Relaxed structures: Zn3In2Ge3N8

In Zn3In2Ge3N8, one N atom in 16 (next to 1 In and 3 Zn) was replaced by C or O. All runs used one cell of 32 atoms, in which the atoms and the lattice relaxed.

Zn3In2Ge3N8 (Cmm2), relaxed in r2SCAN:
{"group": "Cmm2", "cell": {"a": 6.514, "b": 6.596, "c": 9.375}, "sites": [["Ge", "2b", 0, 0.5, 0.498], ["Ge", "4c", 0.25, 0.25, 0.7476], ["In", "2a", 0, 0, 0.0099], ["In", "2a", 0, 0, 0.4864], ["N", "4d", 0.2328, 0.5, 0.6347], ["N", "4d", 0.2409, 0.5, 0.1317], ["N", "4e", 0, 0.249, 0.8472], ["N", "4e", 0, 0.2768, 0.3886], ["Zn", "2b", 0, 0.5, 0.0144], ["Zn", "4c", 0.25, 0.25, 0.2458]]}

Zn3In2Ge3N8 (Cmm2), relaxed in PBEsol:
{"group": "Cmm2", "cell": {"a": 6.518, "b": 6.585, "c": 9.339}, "sites": [["Ge", "2b", 0, 0.5, 0.4968], ["Ge", "4c", 0.25, 0.25, 0.7486], ["In", "2a", 0, 0, 0.0111], ["In", "2a", 0, 0, 0.487], ["N", "4d", 0.233, 0.5, 0.6346], ["N", "4d", 0.2393, 0.5, 0.1317], ["N", "4e", 0, 0.2503, 0.8496], ["N", "4e", 0, 0.2757, 0.3863], ["Zn", "2b", 0, 0.5, 0.0122], ["Zn", "4c", 0.25, 0.25, 0.2456]]}

Zn3In2Ge3N8 (Cmm2), relaxed in HSEsol:
{"group": "Cmm2", "cell": {"a": 6.468, "b": 6.546, "c": 9.275}, "sites": [["Ge", "2b", 0, 0.5, 0.4986], ["Ge", "4c", 0.25, 0.25, 0.7474], ["In", "2a", 0, 0, 0.0093], ["In", "2a", 0, 0, 0.4871], ["N", "4d", 0.2325, 0.5, 0.6351], ["N", "4d", 0.2418, 0.5, 0.1309], ["N", "4e", 0, 0.2479, 0.846], ["N", "4e", 0, 0.276, 0.3902], ["Zn", "2b", 0, 0.5, 0.0142], ["Zn", "4c", 0.25, 0.25, 0.2459]]}

Zn3In2Ge3N8 (Cmm2), relaxed in HSE06:
{"group": "Cmm2", "cell": {"a": 6.51, "b": 6.59, "c": 9.381}, "sites": [["Ge", "2b", 0, 0.5, 0.499], ["Ge", "4c", 0.25, 0.25, 0.7468], ["In", "2a", 0, 0, 0.0085], ["In", "2a", 0, 0, 0.4876], ["N", "4d", 0.2323, 0.5, 0.635], ["N", "4d", 0.243, 0.5, 0.1306], ["N", "4e", 0, 0.2471, 0.845], ["N", "4e", 0, 0.2762, 0.3912], ["Zn", "2b", 0, 0.5, 0.0158], ["Zn", "4c", 0.25, 0.25, 0.2458]]}

C substituting for N (next to 1 In and 3 Zn) in Zn3In2Ge3N8 (Cmm2), 1 in 16, relaxed in r2SCAN:
32
Lattice="0 6.4943 -0.0058 -6.5702 0 0 3.2851 -3.2554 9.4845" pbc="T T T"
Zn -3.285 -0.005 0.06
In 0 0.004 0.094
In -3.285 3.23 0.063
Zn 0 3.259 0.132
N 0 4.819 1.245
N -3.285 4.94 1.213
C -3.285 1.522 1.269
N 0 1.693 1.26
Zn -4.923 4.875 2.321
Zn -1.647 4.875 2.321
Zn -4.93 1.629 2.376
Zn -1.64 1.629 2.376
N -4.759 -0.02 3.7
N -1.811 -0.02 3.7
N -5.112 3.254 3.691
N -1.458 3.254 3.691
In 0 -0.017 4.642
In -3.285 3.245 4.605
Ge -3.285 -0.012 4.724
Ge 0 3.25 4.735
N 0 -1.743 6.04
N -3.285 -1.522 6.02
N -3.285 1.507 5.994
N 0 1.733 6.015
Ge -1.647 -1.628 7.094
Ge 1.647 -1.628 7.094
Ge -1.652 1.618 7.07
Ge 1.652 1.618 7.07
N -1.647 0.006 8.019
N 1.647 0.006 8.019
N -1.662 3.234 8.019
N 1.662 3.234 8.019

C substituting for N (next to 1 In and 3 Zn) in Zn3In2Ge3N8 (Cmm2), 1 in 16, relaxed in PBEsol:
32
Lattice="0 6.4959 -0.0043 -6.5579 0 0 3.2789 -3.254 9.4522" pbc="T T T"
Zn -3.279 -0.006 0.041
In 0 0.003 0.106
In -3.279 3.232 0.076
Zn 0 3.26 0.11
N 0 4.809 1.241
N -3.279 4.951 1.213
C -3.279 1.512 1.263
N 0 1.704 1.254
Zn -4.915 4.876 2.312
Zn -1.643 4.876 2.312
Zn -4.92 1.63 2.368
Zn -1.638 1.63 2.368
N -4.758 -0.019 3.665
N -1.8 -0.019 3.665
N -5.095 3.256 3.658
N -1.463 3.256 3.658
In 0 -0.015 4.632
In -3.279 3.248 4.596
Ge -3.279 -0.011 4.698
Ge 0 3.254 4.71
N 0 -1.74 6.019
N -3.279 -1.522 5.999
N -3.279 1.51 5.971
N 0 1.734 5.994
Ge -1.644 -1.626 7.081
Ge 1.644 -1.626 7.081
Ge -1.649 1.62 7.055
Ge 1.649 1.62 7.055
N -1.653 0.008 8.016
N 1.653 0.008 8.016
N -1.65 3.235 8.016
N 1.65 3.235 8.016

C substituting for N (next to 1 In and 3 Zn) in Zn3In2Ge3N8 (Cmm2), 1 in 16, relaxed in HSEsol:
32
Lattice="0 6.4512 -0.0053 -6.5154 0 0 3.2577 -3.2332 9.393" pbc="T T T"
Zn -3.258 -0.015 0.043
In 0 0.005 0.091
In -3.258 3.21 0.06
Zn 0 3.239 0.126
C -3.258 1.512 1.239
N 0 1.678 1.237
N 0 4.793 1.224
N -3.258 4.902 1.194
Zn -4.882 4.844 2.299
Zn -1.633 4.844 2.299
Zn -4.892 1.618 2.362
Zn -1.623 1.618 2.362
N -4.726 -0.021 3.679
N -1.79 -0.021 3.679
N -5.065 3.235 3.671
N -1.451 3.235 3.671
In 0 -0.018 4.61
In -3.258 3.225 4.57
Ge -3.258 -0.011 4.685
Ge 0 3.23 4.698
N -3.258 1.496 5.938
N 0 -1.734 5.988
N -3.258 -1.508 5.966
N 0 1.724 5.961
Ge -1.633 -1.616 7.026
Ge 1.633 -1.616 7.026
Ge -1.639 1.608 7
Ge 1.639 1.608 7
N -1.628 0.007 7.93
N 1.628 0.007 7.93
N -1.658 3.213 7.929
N 1.658 3.213 7.929

C substituting for N (next to 1 In and 3 Zn) in Zn3In2Ge3N8 (Cmm2), 1 in 16, relaxed in HSE06:
32
Lattice="0 6.4947 -0.006 -6.5608 0 0 3.2804 -3.2559 9.4977" pbc="T T T"
Zn -3.28 -0.014 0.055
In 0 0.004 0.083
In -3.28 3.233 0.051
Zn 0 3.261 0.145
C -3.28 1.531 1.25
N 0 1.681 1.248
N 0 4.834 1.236
N -3.28 4.928 1.204
Zn -4.916 4.877 2.323
Zn -1.645 4.877 2.323
Zn -4.924 1.628 2.39
Zn -1.637 1.628 2.39
N -4.757 -0.021 3.731
N -1.804 -0.021 3.731
N -5.101 3.255 3.722
N -1.46 3.255 3.722
In -3.28 3.246 4.626
Ge -3.28 -0.012 4.742
In 0 -0.019 4.664
Ge 0 3.25 4.752
N -3.28 -1.518 6.032
N -3.28 1.505 6.005
N 0 1.736 6.026
N 0 -1.747 6.052
Ge -1.645 -1.627 7.098
Ge 1.645 -1.627 7.098
Ge -1.65 1.618 7.073
Ge 1.65 1.618 7.073
N -1.634 0.006 8.009
N 1.634 0.006 8.009
N -1.673 3.234 8.009
N 1.673 3.234 8.009

O substituting for N (next to 1 In and 3 Zn) in Zn3In2Ge3N8 (Cmm2), 1 in 16, relaxed in r2SCAN:
32
Lattice="0 6.552 0.0083 -6.5798 0 0 3.2899 -3.2641 9.3862" pbc="T T T"
In 0 -0.017 0.08
In -3.29 3.314 0.076
Zn 0 3.288 0.111
Zn -3.29 6.498 0.055
O -3.29 1.579 1.211
N 0 1.697 1.205
N 0 4.849 1.239
N -3.29 4.982 1.254
Zn -4.948 4.921 2.324
Zn -1.632 4.921 2.324
Zn -5.006 1.639 2.365
Zn -1.574 1.639 2.365
N -4.759 0.022 3.625
N -1.821 0.022 3.625
N -5.1 3.276 3.637
N -1.48 3.276 3.637
In 0 0.001 4.591
In -3.29 3.292 4.611
Ge -3.29 0.019 4.671
Ge 0 3.277 4.672
N 0 -1.754 5.933
N -3.29 -1.502 5.95
N -3.29 1.528 5.966
N 0 1.761 5.953
Ge -1.641 -1.63 7.028
Ge 1.641 -1.63 7.028
Ge -1.642 1.644 7.04
Ge 1.642 1.644 7.04
N -1.633 -0.004 7.979
N 1.633 -0.004 7.979
N -1.628 3.292 7.983
N 1.628 3.292 7.983

O substituting for N (next to 1 In and 3 Zn) in Zn3In2Ge3N8 (Cmm2), 1 in 16, relaxed in PBEsol:
32
Lattice="0 6.5506 0.0081 -6.5743 0 0 3.2872 -3.2636 9.3524" pbc="T T T"
Zn -3.287 6.494 0.048
In 0 -0.017 0.088
In -3.287 3.314 0.084
Zn 0 3.288 0.097
O -3.287 1.573 1.211
N 0 1.704 1.199
N 0 4.84 1.235
N -3.287 4.988 1.254
Zn -4.944 4.92 2.313
Zn -1.63 4.92 2.313
Zn -5.005 1.639 2.355
Zn -1.569 1.639 2.355
N -4.761 0.021 3.593
N -1.813 0.021 3.593
N -5.089 3.277 3.606
N -1.485 3.277 3.606
Ge -3.287 0.019 4.645
In 0 0.001 4.576
In -3.287 3.289 4.596
Ge 0 3.277 4.647
N 0 -1.752 5.91
N -3.287 -1.504 5.926
N -3.287 1.529 5.944
N 0 1.759 5.93
Ge -1.64 -1.629 7.007
Ge 1.64 -1.629 7.007
Ge -1.641 1.644 7.021
Ge 1.641 1.644 7.021
N -1.641 -0.004 7.969
N 1.641 -0.004 7.969
N -1.621 3.291 7.972
N 1.621 3.291 7.972

O substituting for N (next to 1 In and 3 Zn) in Zn3In2Ge3N8 (Cmm2), 1 in 16, relaxed in HSEsol:
32
Lattice="0 6.4948 0.008 -6.5288 0 0 3.2644 -3.236 9.3075" pbc="T T T"
In 0 -0.018 0.072
In -3.264 3.285 0.068
Zn 0 3.257 0.105
Zn -3.264 6.448 0.054
O -3.264 1.573 1.198
N 0 1.674 1.189
N 0 4.811 1.221
N -3.264 4.934 1.234
Zn -4.964 1.625 2.345
Zn -1.565 1.625 2.345
Zn -4.908 4.878 2.306
Zn -1.62 4.878 2.306
N -4.727 0.022 3.606
N -1.802 0.022 3.606
N -5.055 3.246 3.617
N -1.474 3.246 3.617
Ge -3.264 0.018 4.637
In 0 0.001 4.561
Ge 0 3.249 4.636
In -3.264 3.263 4.582
N 0 -1.74 5.886
N -3.264 -1.488 5.904
N -3.264 1.513 5.918
N 0 1.747 5.906
Ge -1.627 -1.616 6.965
Ge 1.627 -1.616 6.965
Ge -1.629 1.63 6.976
Ge 1.629 1.63 6.976
N -1.614 -0.003 7.905
N 1.614 -0.003 7.905
N -1.62 3.262 7.91
N 1.62 3.262 7.91

O substituting for N (next to 1 In and 3 Zn) in Zn3In2Ge3N8 (Cmm2), 1 in 16, relaxed in HSE06:
32
Lattice="0 6.5413 0.008 -6.5762 0 0 3.2881 -3.2593 9.4049" pbc="T T T"
In 0 -0.017 0.069
In -3.288 3.31 0.06
Zn 0 3.281 0.119
Zn -3.288 6.491 0.057
O -3.288 1.59 1.203
N 0 1.681 1.202
N 0 4.853 1.232
N -3.288 4.963 1.243
Zn -4.944 4.913 2.329
Zn -1.632 4.913 2.329
Zn -5.002 1.636 2.373
Zn -1.574 1.636 2.373
N -4.76 0.022 3.654
N -1.816 0.022 3.654
N -5.093 3.269 3.665
N -1.483 3.269 3.665
In 0 0 4.613
In -3.288 3.286 4.632
Ge -3.288 0.018 4.689
Ge 0 3.272 4.688
N 0 -1.754 5.948
N -3.288 -1.499 5.965
N -3.288 1.523 5.979
N 0 1.76 5.967
Ge -1.639 -1.627 7.034
Ge 1.639 -1.627 7.034
Ge -1.641 1.641 7.045
Ge 1.641 1.641 7.045
N -1.622 -0.003 7.98
N 1.622 -0.003 7.98
N -1.636 3.285 7.985
N 1.636 3.285 7.985
